Relaxed structures: Ni3PtSi4

A uniaxial stress strained Ni3PtSi4 along [001]. Positive strain is tensile. Indices refer to the conventional cell of the ordered crystal (Pm). The atoms and the rest of the lattice relaxed, so that the only stress is the imposed one.

Ni3PtSi4 (Pm), -2.4% uniaxial strain along [001], relaxed in r2SCAN:
{"group": "Pm", "cell": {"a": 5.237, "b": 3.459, "c": 5.568, "beta": 90.23}, "sites": [["Ni", "1a", 0.4893, 0, 0.6889], ["Ni", "1a", 0.9965, 0, 0.8047], ["Ni", "1b", 0.5046, 0.5, 0.3151], ["Pt", "1b", 0.0043, 0.5, 0.1861], ["Si", "1a", 0.3365, 0, 0.0785], ["Si", "1a", 0.8123, 0, 0.4285], ["Si", "1b", 0.1865, 0.5, 0.5984], ["Si", "1b", 0.6699, 0.5, 0.8997]]}

Ni3PtSi4 (Pm), -2.4% uniaxial strain along [001], relaxed in PBEsol:
{"group": "Pm", "cell": {"a": 5.222, "b": 3.465, "c": 5.525, "beta": 90.25}, "sites": [["Ni", "1a", 0.4868, 0, 0.6873], ["Ni", "1a", 0.9944, 0, 0.8066], ["Ni", "1b", 0.5066, 0.5, 0.3171], ["Pt", "1b", 0.0063, 0.5, 0.1845], ["Si", "1a", 0.3374, 0, 0.0817], ["Si", "1a", 0.8118, 0, 0.4261], ["Si", "1b", 0.1858, 0.5, 0.6012], ["Si", "1b", 0.6709, 0.5, 0.8956]]}

Ni3PtSi4 (Pm), -1.2% uniaxial strain along [001], relaxed in r2SCAN:
{"group": "Pm", "cell": {"a": 5.231, "b": 3.437, "c": 5.637, "beta": 90.22}, "sites": [["Ni", "1a", 0.4897, 0, 0.6899], ["Ni", "1a", 0.9964, 0, 0.8042], ["Ni", "1b", 0.5042, 0.5, 0.3143], ["Pt", "1b", 0.0039, 0.5, 0.1871], ["Si", "1a", 0.3359, 0, 0.076], ["Si", "1a", 0.8119, 0, 0.4306], ["Si", "1b", 0.1869, 0.5, 0.596], ["Si", "1b", 0.6711, 0.5, 0.902]]}

Ni3PtSi4 (Pm), -1.2% uniaxial strain along [001], relaxed in PBEsol:
{"group": "Pm", "cell": {"a": 5.217, "b": 3.441, "c": 5.593, "beta": 90.24}, "sites": [["Ni", "1a", 0.4873, 0, 0.6882], ["Ni", "1a", 0.9945, 0, 0.8061], ["Ni", "1b", 0.506, 0.5, 0.3164], ["Pt", "1b", 0.0058, 0.5, 0.1854], ["Si", "1a", 0.3368, 0, 0.079], ["Si", "1a", 0.8114, 0, 0.4283], ["Si", "1b", 0.1861, 0.5, 0.5987], ["Si", "1b", 0.6721, 0.5, 0.8978]]}

Ni3PtSi4 (Pm), +1.2% uniaxial strain along [001], relaxed in r2SCAN:
{"group": "Pm", "cell": {"a": 5.224, "b": 3.39, "c": 5.774, "beta": 90.22}, "sites": [["Ni", "1a", 0.4907, 0, 0.6921], ["Ni", "1a", 0.9966, 0, 0.8025], ["Ni", "1b", 0.5034, 0.5, 0.3126], ["Pt", "1b", 0.0031, 0.5, 0.1892], ["Si", "1a", 0.3345, 0, 0.0716], ["Si", "1a", 0.8103, 0, 0.4342], ["Si", "1b", 0.188, 0.5, 0.5915], ["Si", "1b", 0.6734, 0.5, 0.9062]]}

Ni3PtSi4 (Pm), +1.2% uniaxial strain along [001], relaxed in PBEsol:
{"group": "Pm", "cell": {"a": 5.212, "b": 3.392, "c": 5.728, "beta": 90.25}, "sites": [["Ni", "1a", 0.4884, 0, 0.6903], ["Ni", "1a", 0.9949, 0, 0.8048], ["Ni", "1b", 0.5049, 0.5, 0.3149], ["Pt", "1b", 0.0048, 0.5, 0.1874], ["Si", "1a", 0.3356, 0, 0.0742], ["Si", "1a", 0.81, 0, 0.4324], ["Si", "1b", 0.1871, 0.5, 0.5939], ["Si", "1b", 0.6744, 0.5, 0.9023]]}

Ni3PtSi4 (Pm), +2.4% uniaxial strain along [001], relaxed in r2SCAN:
{"group": "Pm", "cell": {"a": 5.226, "b": 3.363, "c": 5.842, "beta": 90.23}, "sites": [["Ni", "1a", 0.4912, 0, 0.6932], ["Ni", "1a", 0.9968, 0, 0.8016], ["Ni", "1b", 0.503, 0.5, 0.3118], ["Pt", "1b", 0.0026, 0.5, 0.1903], ["Si", "1a", 0.3338, 0, 0.0696], ["Si", "1a", 0.8093, 0, 0.4359], ["Si", "1b", 0.1887, 0.5, 0.5893], ["Si", "1b", 0.6745, 0.5, 0.9084]]}

Ni3PtSi4 (Pm), +2.4% uniaxial strain along [001], relaxed in PBEsol:
{"group": "Pm", "cell": {"a": 5.215, "b": 3.362, "c": 5.796, "beta": 90.26}, "sites": [["Ni", "1a", 0.489, 0, 0.6913], ["Ni", "1a", 0.9953, 0, 0.8039], ["Ni", "1b", 0.5044, 0.5, 0.3141], ["Pt", "1b", 0.0042, 0.5, 0.1884], ["Si", "1a", 0.3349, 0, 0.0719], ["Si", "1a", 0.809, 0, 0.4344], ["Si", "1b", 0.1878, 0.5, 0.5914], ["Si", "1b", 0.6755, 0.5, 0.9047]]}

Ni3PtSi4 (Pm), +2.4% uniaxial strain along [001], other dimensions held, relaxed in r2SCAN:
{"group": "Pm", "cell": {"a": 5.227, "b": 3.414, "c": 5.842, "beta": 90.23}, "sites": [["Ni", "1a", 0.4918, 0, 0.6941], ["Ni", "1a", 0.9971, 0, 0.8011], ["Ni", "1b", 0.5026, 0.5, 0.3111], ["Pt", "1b", 0.0022, 0.5, 0.1907], ["Si", "1a", 0.3328, 0, 0.071], ["Si", "1a", 0.8094, 0, 0.434], ["Si", "1b", 0.1894, 0.5, 0.5909], ["Si", "1b", 0.6746, 0.5, 0.9071]]}

Ni3PtSi4 (Pm), +2.4% uniaxial strain along [001], other dimensions held, relaxed in PBEsol:
{"group": "Pm", "cell": {"a": 5.213, "b": 3.417, "c": 5.796, "beta": 90.25}, "sites": [["Ni", "1a", 0.4896, 0, 0.6922], ["Ni", "1a", 0.9954, 0, 0.8035], ["Ni", "1b", 0.504, 0.5, 0.3135], ["Pt", "1b", 0.0039, 0.5, 0.1888], ["Si", "1a", 0.3339, 0, 0.0736], ["Si", "1a", 0.809, 0, 0.4321], ["Si", "1b", 0.1884, 0.5, 0.5933], ["Si", "1b", 0.6758, 0.5, 0.9029]]}
